Relaxed structures: CdZnSe2

Films of CdZnSe2 with (11-20) faces were cut to different thicknesses. Each has the bulk's composition, and bare surfaces. The in-plane lattice was held at the bulk's, and all atoms relaxed.

The (11-20) surface of CdZnSe2 (P3m1), 6.2 Å film, relaxed in PBEsol (VASP):
12
Lattice="6.8383 0 0 0 7.1507 0 0 0 17.1287" pbc="T T F"
Se 1.042 3.404 6.25
Se 4.189 6.075 6.443
Cd 6.671 5.577 6.847
Zn 3.221 3.972 6.999
Se 4.281 2.411 8.564
Cd 0.158 2.485 8.564
Se 1.05 7.142 8.564
Zn 3.549 7.11 8.564
Zn 3.221 3.972 10.129
Cd 6.671 5.577 10.282
Se 4.189 6.075 10.685
Se 1.042 3.404 10.879
